Relaxed structures: Ti4MoGeSi2

Biaxial strain was applied to Ti4MoGeSi2 in the (001) plane. Positive strain is tensile. Indices refer to the conventional cell of the ordered crystal (Imm2). The atoms and the rest of the lattice relaxed, so that the only stress is the imposed one.

Ti4MoGeSi2 (Imm2), relaxed in PBEsol:
{"group": "Imm2", "cell": {"a": 3.632, "b": 4.233, "c": 15.339}, "sites": [["Ge", "2a", 0, 0, 0.6252], ["Mo", "2a", 0, 0, 0.8756], ["Si", "2a", 0, 0, 0.1243], ["Si", "2a", 0, 0, 0.3747], ["Ti", "2b", 0, 0.5, 0.2523], ["Ti", "2b", 0, 0.5, 0.4991], ["Ti", "2b", 0, 0.5, 0.7498], ["Ti", "2b", 0, 0.5, 0.9988]]}

Ti4MoGeSi2 (Imm2), relaxed in HSE06:
{"group": "Imm2", "cell": {"a": 3.656, "b": 4.269, "c": 15.324}, "sites": [["Ge", "2a", 0, 0, 0.6251], ["Mo", "2a", 0, 0, 0.8756], ["Si", "2a", 0, 0, 0.1244], ["Si", "2a", 0, 0, 0.3747], ["Ti", "2b", 0, 0.5, 0.2525], ["Ti", "2b", 0, 0.5, 0.499], ["Ti", "2b", 0, 0.5, 0.7497], ["Ti", "2b", 0, 0.5, 0.999]]}

Ti4MoGeSi2 (Imm2), relaxed in HISS:
{"group": "Imm2", "cell": {"a": 3.644, "b": 4.236, "c": 15.353}, "sites": [["Ge", "2a", 0, 0, 0.6251], ["Mo", "2a", 0, 0, 0.8757], ["Si", "2a", 0, 0, 0.1242], ["Si", "2a", 0, 0, 0.3748], ["Ti", "2b", 0, 0.5, 0.0001], ["Ti", "2b", 0, 0.5, 0.2516], ["Ti", "2b", 0, 0.5, 0.4999], ["Ti", "2b", 0, 0.5, 0.7486]]}

Ti4MoGeSi2 (Imm2), -2.4% biaxial strain in the (001) plane, relaxed in r2SCAN:
{"group": "Imm2", "cell": {"a": 3.592, "b": 4.158, "c": 15.775}, "sites": [["Ge", "2a", 0, 0, 0.6252], ["Mo", "2a", 0, 0, 0.8755], ["Si", "2a", 0, 0, 0.1244], ["Si", "2a", 0, 0, 0.3748], ["Ti", "2b", 0, 0.5, 0.2516], ["Ti", "2b", 0, 0.5, 0.4999], ["Ti", "2b", 0, 0.5, 0.7487], ["Ti", "2b", 0, 0.5, 0.9999]]}

Ti4MoGeSi2 (Imm2), -2.4% biaxial strain in the (001) plane, relaxed in PBEsol:
{"group": "Imm2", "cell": {"a": 3.545, "b": 4.131, "c": 15.758}, "sites": [["Ge", "2a", 0, 0, 0.6252], ["Mo", "2a", 0, 0, 0.8755], ["Si", "2a", 0, 0, 0.1245], ["Si", "2a", 0, 0, 0.3747], ["Ti", "2b", 0, 0.5, 0.0001], ["Ti", "2b", 0, 0.5, 0.2514], ["Ti", "2b", 0, 0.5, 0.5002], ["Ti", "2b", 0, 0.5, 0.7485]]}

Ti4MoGeSi2 (Imm2), -2.4% biaxial strain in the (001) plane, relaxed in HSE06:
{"group": "Imm2", "cell": {"a": 3.567, "b": 4.167, "c": 15.762}, "sites": [["Ge", "2a", 0, 0, 0.6251], ["Mo", "2a", 0, 0, 0.8755], ["Si", "2a", 0, 0, 0.1245], ["Si", "2a", 0, 0, 0.3747], ["Ti", "2b", 0, 0.5, 0.0002], ["Ti", "2b", 0, 0.5, 0.2515], ["Ti", "2b", 0, 0.5, 0.5], ["Ti", "2b", 0, 0.5, 0.7484]]}

Ti4MoGeSi2 (Imm2), -2.4% biaxial strain in the (001) plane, relaxed in HISS:
{"group": "Imm2", "cell": {"a": 3.558, "b": 4.133, "c": 15.746}, "sites": [["Ge", "2a", 0, 0, 0.6251], ["Mo", "2a", 0, 0, 0.8755], ["Si", "2a", 0, 0, 0.1244], ["Si", "2a", 0, 0, 0.3748], ["Ti", "2b", 0, 0.5, 0.0008], ["Ti", "2b", 0, 0.5, 0.2512], ["Ti", "2b", 0, 0.5, 0.5003], ["Ti", "2b", 0, 0.5, 0.7478]]}

Ti4MoGeSi2 (Imm2), -1.2% biaxial strain in the (001) plane, relaxed in r2SCAN:
{"group": "Imm2", "cell": {"a": 3.636, "b": 4.209, "c": 15.57}, "sites": [["Ge", "2a", 0, 0, 0.6252], ["Mo", "2a", 0, 0, 0.8756], ["Si", "2a", 0, 0, 0.1243], ["Si", "2a", 0, 0, 0.3748], ["Ti", "2b", 0, 0.5, 0.252], ["Ti", "2b", 0, 0.5, 0.4994], ["Ti", "2b", 0, 0.5, 0.7494], ["Ti", "2b", 0, 0.5, 0.9993]]}

Ti4MoGeSi2 (Imm2), -1.2% biaxial strain in the (001) plane, relaxed in PBEsol:
{"group": "Imm2", "cell": {"a": 3.589, "b": 4.182, "c": 15.542}, "sites": [["Ge", "2a", 0, 0, 0.6251], ["Mo", "2a", 0, 0, 0.8756], ["Si", "2a", 0, 0, 0.1244], ["Si", "2a", 0, 0, 0.3748], ["Ti", "2b", 0, 0.5, 0.2519], ["Ti", "2b", 0, 0.5, 0.4996], ["Ti", "2b", 0, 0.5, 0.7494], ["Ti", "2b", 0, 0.5, 0.9993]]}

Ti4MoGeSi2 (Imm2), -1.2% biaxial strain in the (001) plane, relaxed in HSE06:
{"group": "Imm2", "cell": {"a": 3.611, "b": 4.218, "c": 15.539}, "sites": [["Ge", "2a", 0, 0, 0.6251], ["Mo", "2a", 0, 0, 0.8756], ["Si", "2a", 0, 0, 0.1245], ["Si", "2a", 0, 0, 0.3747], ["Ti", "2b", 0, 0.5, 0.252], ["Ti", "2b", 0, 0.5, 0.4995], ["Ti", "2b", 0, 0.5, 0.7492], ["Ti", "2b", 0, 0.5, 0.9995]]}

Ti4MoGeSi2 (Imm2), -1.2% biaxial strain in the (001) plane, relaxed in HISS:
{"group": "Imm2", "cell": {"a": 3.601, "b": 4.184, "c": 15.561}, "sites": [["Ge", "2a", 0, 0, 0.6251], ["Mo", "2a", 0, 0, 0.8756], ["Si", "2a", 0, 0, 0.1243], ["Si", "2a", 0, 0, 0.3748], ["Ti", "2b", 0, 0.5, 0.0005], ["Ti", "2b", 0, 0.5, 0.2513], ["Ti", "2b", 0, 0.5, 0.5002], ["Ti", "2b", 0, 0.5, 0.7482]]}

Ti4MoGeSi2 (Imm2), +1.2% biaxial strain in the (001) plane, relaxed in r2SCAN:
{"group": "Imm2", "cell": {"a": 3.724, "b": 4.312, "c": 15.165}, "sites": [["Ge", "2a", 0, 0, 0.6253], ["Mo", "2a", 0, 0, 0.8757], ["Si", "2a", 0, 0, 0.124], ["Si", "2a", 0, 0, 0.3748], ["Ti", "2b", 0, 0.5, 0.2527], ["Ti", "2b", 0, 0.5, 0.4987], ["Ti", "2b", 0, 0.5, 0.75], ["Ti", "2b", 0, 0.5, 0.9987]]}

Ti4MoGeSi2 (Imm2), +1.2% biaxial strain in the (001) plane, relaxed in PBEsol:
{"group": "Imm2", "cell": {"a": 3.676, "b": 4.283, "c": 15.133}, "sites": [["Ge", "2a", 0, 0, 0.6253], ["Mo", "2a", 0, 0, 0.8757], ["Si", "2a", 0, 0, 0.1242], ["Si", "2a", 0, 0, 0.3747], ["Ti", "2b", 0, 0.5, 0.2528], ["Ti", "2b", 0, 0.5, 0.4987], ["Ti", "2b", 0, 0.5, 0.7501], ["Ti", "2b", 0, 0.5, 0.9985]]}

Ti4MoGeSi2 (Imm2), +1.2% biaxial strain in the (001) plane, relaxed in HSE06:
{"group": "Imm2", "cell": {"a": 3.699, "b": 4.32, "c": 15.138}, "sites": [["Ge", "2a", 0, 0, 0.6252], ["Mo", "2a", 0, 0, 0.8757], ["Si", "2a", 0, 0, 0.1242], ["Si", "2a", 0, 0, 0.3747], ["Ti", "2b", 0, 0.5, 0.2528], ["Ti", "2b", 0, 0.5, 0.4987], ["Ti", "2b", 0, 0.5, 0.7498], ["Ti", "2b", 0, 0.5, 0.9988]]}

Ti4MoGeSi2 (Imm2), +1.2% biaxial strain in the (001) plane, relaxed in HISS:
{"group": "Imm2", "cell": {"a": 3.689, "b": 4.285, "c": 15.136}, "sites": [["Ge", "2a", 0, 0, 0.6252], ["Mo", "2a", 0, 0, 0.8758], ["Si", "2a", 0, 0, 0.124], ["Si", "2a", 0, 0, 0.3748], ["Ti", "2b", 0, 0.5, 0.2521], ["Ti", "2b", 0, 0.5, 0.4994], ["Ti", "2b", 0, 0.5, 0.749], ["Ti", "2b", 0, 0.5, 0.9996]]}

Ti4MoGeSi2 (Imm2), +2.4% biaxial strain in the (001) plane, relaxed in r2SCAN:
{"group": "Imm2", "cell": {"a": 3.768, "b": 4.363, "c": 14.958}, "sites": [["Ge", "2a", 0, 0, 0.6255], ["Mo", "2a", 0, 0, 0.8758], ["Si", "2a", 0, 0, 0.1238], ["Si", "2a", 0, 0, 0.3748], ["Ti", "2b", 0, 0.5, 0.253], ["Ti", "2b", 0, 0.5, 0.4984], ["Ti", "2b", 0, 0.5, 0.7501], ["Ti", "2b", 0, 0.5, 0.9987]]}

Ti4MoGeSi2 (Imm2), +2.4% biaxial strain in the (001) plane, relaxed in PBEsol:
{"group": "Imm2", "cell": {"a": 3.72, "b": 4.334, "c": 14.925}, "sites": [["Ge", "2a", 0, 0, 0.6254], ["Mo", "2a", 0, 0, 0.8757], ["Si", "2a", 0, 0, 0.124], ["Si", "2a", 0, 0, 0.3747], ["Ti", "2b", 0, 0.5, 0.2531], ["Ti", "2b", 0, 0.5, 0.4984], ["Ti", "2b", 0, 0.5, 0.7502], ["Ti", "2b", 0, 0.5, 0.9985]]}

Ti4MoGeSi2 (Imm2), +2.4% biaxial strain in the (001) plane, relaxed in HSE06:
{"group": "Imm2", "cell": {"a": 3.742, "b": 4.372, "c": 14.947}, "sites": [["Ge", "2a", 0, 0, 0.6253], ["Mo", "2a", 0, 0, 0.8758], ["Si", "2a", 0, 0, 0.124], ["Si", "2a", 0, 0, 0.3747], ["Ti", "2b", 0, 0.5, 0.253], ["Ti", "2b", 0, 0.5, 0.4986], ["Ti", "2b", 0, 0.5, 0.7498], ["Ti", "2b", 0, 0.5, 0.9988]]}

Ti4MoGeSi2 (Imm2), +2.4% biaxial strain in the (001) plane, relaxed in HISS:
{"group": "Imm2", "cell": {"a": 3.733, "b": 4.336, "c": 14.939}, "sites": [["Ge", "2a", 0, 0, 0.6252], ["Mo", "2a", 0, 0, 0.8759], ["Si", "2a", 0, 0, 0.1239], ["Si", "2a", 0, 0, 0.3748], ["Ti", "2b", 0, 0.5, 0.2524], ["Ti", "2b", 0, 0.5, 0.4991], ["Ti", "2b", 0, 0.5, 0.7493], ["Ti", "2b", 0, 0.5, 0.9994]]}

Ti4MoGeSi2 (Imm2), +2.4% biaxial strain in the (001) plane, other dimensions held, relaxed in r2SCAN:
{"group": "Imm2", "cell": {"a": 3.768, "b": 4.363, "c": 15.369}, "sites": [["Ge", "2a", 0, 0, 0.6252], ["Mo", "2a", 0, 0, 0.8756], ["Si", "2a", 0, 0, 0.1241], ["Si", "2a", 0, 0, 0.3748], ["Ti", "2b", 0, 0.5, 0.2533], ["Ti", "2b", 0, 0.5, 0.498], ["Ti", "2b", 0, 0.5, 0.7506], ["Ti", "2b", 0, 0.5, 0.9983]]}

Ti4MoGeSi2 (Imm2), +2.4% biaxial strain in the (001) plane, other dimensions held, relaxed in PBEsol:
{"group": "Imm2", "cell": {"a": 3.72, "b": 4.334, "c": 15.339}, "sites": [["Ge", "2a", 0, 0, 0.6252], ["Mo", "2a", 0, 0, 0.8756], ["Si", "2a", 0, 0, 0.1243], ["Si", "2a", 0, 0, 0.3747], ["Ti", "2b", 0, 0.5, 0.2534], ["Ti", "2b", 0, 0.5, 0.498], ["Ti", "2b", 0, 0.5, 0.7507], ["Ti", "2b", 0, 0.5, 0.998]]}

Ti4MoGeSi2 (Imm2), +2.4% biaxial strain in the (001) plane, other dimensions held, relaxed in HSE06:
{"group": "Imm2", "cell": {"a": 3.742, "b": 4.372, "c": 15.328}, "sites": [["Ge", "2a", 0, 0, 0.625], ["Mo", "2a", 0, 0, 0.8757], ["Si", "2a", 0, 0, 0.1243], ["Si", "2a", 0, 0, 0.3748], ["Ti", "2b", 0, 0.5, 0.2533], ["Ti", "2b", 0, 0.5, 0.4981], ["Ti", "2b", 0, 0.5, 0.7503], ["Ti", "2b", 0, 0.5, 0.9984]]}

Ti4MoGeSi2 (Imm2), +2.4% biaxial strain in the (001) plane, other dimensions held, relaxed in HISS:
{"group": "Imm2", "cell": {"a": 3.733, "b": 4.336, "c": 15.353}, "sites": [["Ge", "2a", 0, 0, 0.6251], ["Mo", "2a", 0, 0, 0.8758], ["Si", "2a", 0, 0, 0.1241], ["Si", "2a", 0, 0, 0.3748], ["Ti", "2b", 0, 0.5, 0.2523], ["Ti", "2b", 0, 0.5, 0.4991], ["Ti", "2b", 0, 0.5, 0.7493], ["Ti", "2b", 0, 0.5, 0.9995]]}
